Relaxed structures: Cd3Zn4Se7

In Cd3Zn4Se7, every Cd atom was replaced by Mg or Hg. Each began in the structure of Cd3Zn4Se7, and the atoms and the lattice relaxed within its symmetry.

Cd3Zn4Se7 (R3), relaxed in GAM (VASP):
{"group": "R3", "cell": {"a": 11.293, "c": 10.469}, "sites": [["Cd", "9b", 0.0525, 0.8106, 0.9528], ["Se", "3a", 0, 0, 0.0556], ["Se", "9b", 0.0452, 0.8181, 0.6931], ["Se", "9b", 0.1356, 0.438, 0.0387], ["Zn", "3a", 0, 0, 0.296], ["Zn", "9b", 0.145, 0.4324, 0.2816]]}

Cd3Zn4Se7 (R3), relaxed in r2SCAN+rVV10 (our DFT code):
{"group": "R3", "cell": {"a": 10.903, "c": 10.115}, "sites": [["Cd", "9b", 0.0533, 0.811, 0.9523], ["Se", "3a", 0, 0, 0.0571], ["Se", "9b", 0.0451, 0.8182, 0.6926], ["Se", "9b", 0.1349, 0.4383, 0.0389], ["Zn", "3a", 0, 0, 0.2981], ["Zn", "9b", 0.1444, 0.4314, 0.2813]]}

Mg3Zn4Se7 (R3), relaxed in PBEsol (our DFT code):
{"group": "R3", "cell": {"a": 10.777, "c": 9.992}, "sites": [["Mg", "9b", 0.0506, 0.8108, 0.9523], ["Se", "3a", 0, 0, 0.0499], ["Se", "9b", 0.0461, 0.8148, 0.6961], ["Se", "9b", 0.1376, 0.4345, 0.0375], ["Zn", "3a", 0, 0, 0.2947], ["Zn", "9b", 0.1444, 0.4311, 0.2826]]}

Mg3Zn4Se7 (R3), relaxed in r2SCAN (our DFT code):
{"group": "R3", "cell": {"a": 10.822, "c": 10.03}, "sites": [["Mg", "9b", 0.0501, 0.8106, 0.9524], ["Se", "3a", 0, 0, 0.0482], ["Se", "9b", 0.0463, 0.8142, 0.6969], ["Se", "9b", 0.1381, 0.4338, 0.0372], ["Zn", "3a", 0, 0, 0.2937], ["Zn", "9b", 0.1445, 0.4311, 0.2829]]}

Mg3Zn4Se7 (R3), relaxed in GAM (VASP):
{"group": "R3", "cell": {"a": 11.082, "c": 10.264}, "sites": [["Mg", "9b", 0.0488, 0.8102, 0.9525], ["Se", "3a", 0, 0, 0.0438], ["Se", "9b", 0.0469, 0.8127, 0.6989], ["Se", "9b", 0.1398, 0.4318, 0.0366], ["Zn", "3a", 0, 0, 0.291], ["Zn", "9b", 0.1446, 0.431, 0.2837]]}

Mg3Zn4Se7 (R3), relaxed in r2SCAN+rVV10 (our DFT code):
{"group": "R3", "cell": {"a": 10.78, "c": 9.991}, "sites": [["Mg", "9b", 0.0502, 0.8107, 0.9524], ["Se", "3a", 0, 0, 0.0485], ["Se", "9b", 0.0462, 0.8143, 0.6968], ["Se", "9b", 0.138, 0.4338, 0.0372], ["Zn", "3a", 0, 0, 0.2941], ["Zn", "9b", 0.1444, 0.4311, 0.2828]]}

Hg3Zn4Se7 (R3), relaxed in GAM (VASP):
{"group": "R3", "cell": {"a": 11.353, "c": 10.527}, "sites": [["Hg", "9b", 0.0542, 0.8107, 0.9531], ["Se", "3a", 0, 0, 0.0581], ["Se", "9b", 0.0449, 0.8195, 0.6915], ["Se", "9b", 0.1345, 0.4399, 0.0393], ["Zn", "3a", 0, 0, 0.2967], ["Zn", "9b", 0.1449, 0.4324, 0.2811]]}

Hg3Zn4Se7 (R3), relaxed in r2SCAN+rVV10 (our DFT code):
{"group": "R3", "cell": {"a": 10.929, "c": 10.139}, "sites": [["Hg", "9b", 0.0554, 0.8115, 0.9521], ["Se", "3a", 0, 0, 0.0587], ["Se", "9b", 0.0451, 0.8192, 0.6913], ["Se", "9b", 0.1341, 0.4401, 0.0397], ["Zn", "3a", 0, 0, 0.2984], ["Zn", "9b", 0.1443, 0.4312, 0.2813]]}

Hg3Zn4Se7 (R3), held on the lattice of Cd3Zn4Se7, relaxed in HSE06 (our DFT code):
{"group": "R3", "cell": {"a": 11.007, "c": 10.205}, "sites": [["Hg", "9b", 0.0535, 0.8106, 0.9525], ["Se", "3a", 0, 0, 0.0561], ["Se", "9b", 0.0451, 0.8185, 0.6926], ["Se", "9b", 0.1353, 0.4386, 0.039], ["Zn", "3a", 0, 0, 0.2969], ["Zn", "9b", 0.144, 0.4309, 0.2816]]}

Hg3Zn4Se7 (R3), held on the lattice of Cd3Zn4Se7, relaxed in PBEsol (our DFT code):
{"group": "R3", "cell": {"a": 10.882, "c": 10.091}, "sites": [["Hg", "9b", 0.0545, 0.811, 0.9525], ["Se", "3a", 0, 0, 0.0579], ["Se", "9b", 0.045, 0.8191, 0.6917], ["Se", "9b", 0.1345, 0.4396, 0.0393], ["Zn", "3a", 0, 0, 0.2982], ["Zn", "9b", 0.1442, 0.431, 0.2812]]}

Hg3Zn4Se7 (R3), held on the lattice of Cd3Zn4Se7, relaxed in r2SCAN (our DFT code):
{"group": "R3", "cell": {"a": 10.957, "c": 10.164}, "sites": [["Hg", "9b", 0.0552, 0.8114, 0.9522], ["Se", "3a", 0, 0, 0.0586], ["Se", "9b", 0.0451, 0.8192, 0.6913], ["Se", "9b", 0.1342, 0.44, 0.0396], ["Zn", "3a", 0, 0, 0.2983], ["Zn", "9b", 0.1444, 0.4313, 0.2813]]}

Hg3Zn4Se7 (R3), held on the lattice of Cd3Zn4Se7, relaxed in GAM (VASP):
{"group": "R3", "cell": {"a": 11.293, "c": 10.468}, "sites": [["Hg", "9b", 0.0544, 0.8109, 0.9529], ["Se", "3a", 0, 0, 0.0583], ["Se", "9b", 0.0449, 0.8195, 0.6914], ["Se", "9b", 0.1344, 0.44, 0.0394], ["Zn", "3a", 0, 0, 0.297], ["Zn", "9b", 0.1447, 0.4321, 0.2812]]}

Hg3Zn4Se7 (R3), held on the lattice of Cd3Zn4Se7, relaxed in r2SCAN+rVV10 (our DFT code):
{"group": "R3", "cell": {"a": 10.903, "c": 10.115}, "sites": [["Hg", "9b", 0.0556, 0.8116, 0.952], ["Se", "3a", 0, 0, 0.0588], ["Se", "9b", 0.0451, 0.8192, 0.6912], ["Se", "9b", 0.134, 0.4401, 0.0397], ["Zn", "3a", 0, 0, 0.2986], ["Zn", "9b", 0.1443, 0.4311, 0.2813]]}
